Computed properties of Nb4CoNi3Ge4 (I-42m)

This crystal was modelled from ZrCoGe (P4/nmm) by replacing 75% of the Co by Ni in an ordered pattern, then replacing Zr by Nb.

Method
r2SCAN: meta-GGA DFT (VASP), gave the structure
PBEsol: plane-wave DFT (Quantum ESPRESSO), relaxed for itself
PET-OMat-S: machine-learned potential, relaxed for itself

Computing times, on virtual CPUs of a shared Intel Xeon server
Method | k-points | One run
r2SCAN (VASP) | 6×6×6 | not given
r2SCAN (GPAW) | 6×6×6 | 8 min on 8 CPUs
PBEsol (Quantum ESPRESSO) | 6×6×6 | not given
PET-OMat-S | n/a | under 1 s on 1 CPU
One run is the wall time to compute the 12-atom cell from scratch, at fixed geometry with those k-points, plus any analysis of its bands, orbitals and charges, which differs between methods.

The properties listed below are for a state with no moment on Co or Ni. The density of states is a broadened average over interpolated bands, and can be 20% or more from the value at the Fermi level itself.

Structure
The crystal is tetragonal (I-42m). Its primitive cell in POSCAR format:
Nb4CoNi3Ge4
1.0
-3.6282 3.6282 0
-3.6282 -3.6282 0
3.6282 0 6.4668
Ni Co Ge Nb
3 1 4 4
Direct
0 0 0
0 0.5 0
0.5 0 0
0.5 0.5 0
0.1326 0.1326 0.7655
0.6329 0.6329 0.7655
0.3671 0.8674 0.2345
0.8674 0.3671 0.2345
0.9255 0.9255 0.3528
0.4273 0.4273 0.3528
0.5727 0.0745 0.6472
0.0745 0.5727 0.6472

Properties
Property | Method and value
Formation energy (eV/atom) | r2SCAN gives −0.461, PBEsol gives −0.502, PET-OMat-S gives −0.446
Volume per atom (Å³) | r2SCAN gives 14.19, PBEsol gives 13.96, PET-OMat-S gives 14.52
Bulk modulus (GPa) | PET-OMat-S gives 184
Density of states within 0.4 eV of E_F (states/eV per atom) | r2SCAN gives 0.69, PBEsol gives 0.72

It has no band gap in r2SCAN, and the states at the Fermi level are mainly Nb d and Ni d.

Stability
At 0 K, PET-OMat-S finds no imaginary vibration in a supercell of 48 atoms.